SrCaLa4S8 (I-4)

SrCaLa4S8 was modelled from CaLa2S4 (I-42d) by replacing 50% of the Ca by Sr in an ordered pattern.

How was it computed?
VASP relaxed the cell in PBEsol, with PBE PAW potentials (S, Ca_sv, Sr_sv, La), a 450 eV cutoff, Gaussian smearing of 0.02 eV, at least 30 steps in each loop of a response to a field. That geometry also served for the hybrid HSE06 (Quantum ESPRESSO). A copy was also relaxed with the machine-learned potential MACE-MPA-0.

Computing times, on virtual CPUs of a shared Intel Xeon server
Method | k-points | One run
PBEsol (VASP) | 4×4×4 | not given
rSCAN (Quantum ESPRESSO) | 4×4×4 | 3.9 min on 8 CPUs
HSE06 (Quantum ESPRESSO) | 2×2×2 | 4.2 min on 8 CPUs
MACE-MPA-0 | n/a | under 1 s on 1 CPU
One run is the wall time to compute the 14-atom cell from scratch, at fixed geometry with those k-points, plus any analysis of its bands, orbitals and charges, which differs between methods.

The formation energy's elemental references include the S8 molecule.

Where are the atoms?
data_SrCaLa4S8
_symmetry_space_group_name_H-M 'I-4'
_symmetry_Int_Tables_number 82
_cell_length_a 8.619
_cell_length_b 8.619
_cell_length_c 8.62
_cell_angle_alpha 90
_cell_angle_beta 90
_cell_angle_gamma 90
loop_
_atom_site_label
_atom_site_fract_x
_atom_site_fract_y
_atom_site_fract_z
S1 0.3214 0.4257 0.1975
S2 0.329 0.0772 0.053
Sr1 0 0 0
Ca1 0 0.5 0.25
La1 0.2503 0.1298 0.3751

What does the calculation predict?
Band gap (eV): PBEsol gives 2.01, HSE06 gives 3.01
Formation energy (eV/atom): PBEsol gives −2.243, MACE-MPA-0 gives −2.188
Volume per atom (Å³): PBEsol gives 22.87, MACE-MPA-0 gives 23.85
Mean static permittivity: PBEsol gives 19.4
Bulk modulus (GPa): MACE-MPA-0 gives 66
Long-wavelength refractive index: PBEsol gives 2.78

In PBEsol the valence edge is mainly S p; the conduction edge is mainly La d.

What is known of its stability?
At 0 K, PBEsol finds no imaginary vibration at the zone centre.